Trigonal ZrNbCSi from first principles

This crystal was modelled from ZrNbCGe (P-3m1) by replacing Ge by Si.

How was it computed?
The geometry is from r2SCAN (500 eV cutoff) under symmetry constraints. Values from the hybrid HSE06 follow a separate relaxation.

Computing times, on virtual CPUs of a shared AMD EPYC server
Method | k-points | One run
r2SCAN | 13×13×3 | 49 s on 1 CPU
r2SCAN+D3(BJ)-ATM | 13×13×3 | 29 s on 1 CPU
HSE06 | 11×11×3 | 50 s on 4 CPUs
One run is the wall time to compute the 8-atom cell from scratch, at fixed geometry with those k-points, plus any analysis of its bands, orbitals and charges, which differs between methods.

The formation energy's elemental references include diamond-cubic C. The resistivity is only the part that phonons cause in a perfect, ordered crystal, by the Boltzmann equation with harmonic phonons and no thermal expansion. In tests, half of 74 compounds measured 1.1 to 2 times r2SCAN's value, or 1.2 to 2.1 times PBEsol's, in part from their defects. A quarter measured more, carbides often several times as much, and a few about a third less than was computed. The mean over directions is the inverse of the mean conductivity, and is near a polycrystal's value. HSE06 tends to make a metal's bands too wide and its moments too large, so a GGA is often nearer to measurement.

Where are the atoms?
data_ZrNbCSi
_symmetry_space_group_name_H-M 'P-3m1'
_symmetry_Int_Tables_number 164
_cell_length_a 3.273
_cell_length_b 3.273
_cell_length_c 12.967
_cell_angle_alpha 90
_cell_angle_beta 90
_cell_angle_gamma 120
loop_
_atom_site_label
_atom_site_fract_x
_atom_site_fract_y
_atom_site_fract_z
C1 0 0 0
C2 0 0 0.5
Si1 0.6667 0.3333 0.2617
Zr1 0.3333 0.6667 0.1008
Nb1 0.3333 0.6667 0.4099

What does the calculation predict?
Property | r2SCAN | HSE06
Formation energy (eV/atom) | −0.744 | −0.778
Volume per atom (Å³) | 15.04 | 14.80
Resistivity from phonons at 300 K (mean over directions), in μΩ cm | 34.3 | n/a

It has no band gap in r2SCAN, and the states at the Fermi level are mainly Nb d and Zr d. It has none in HSE06 either. PBEsol in a DFT program disagrees on the resistivity from phonons at 300 K (mean over directions), giving 24.3 μΩ cm.

What is known of its stability?
At 0 K, r2SCAN finds no imaginary vibration in a supercell of 400 atoms, though the machine-learned potential PET-MAD-S 1.6 finds it unstable, with imaginary vibration in a supercell of 32 atoms (down to 88i cm⁻¹).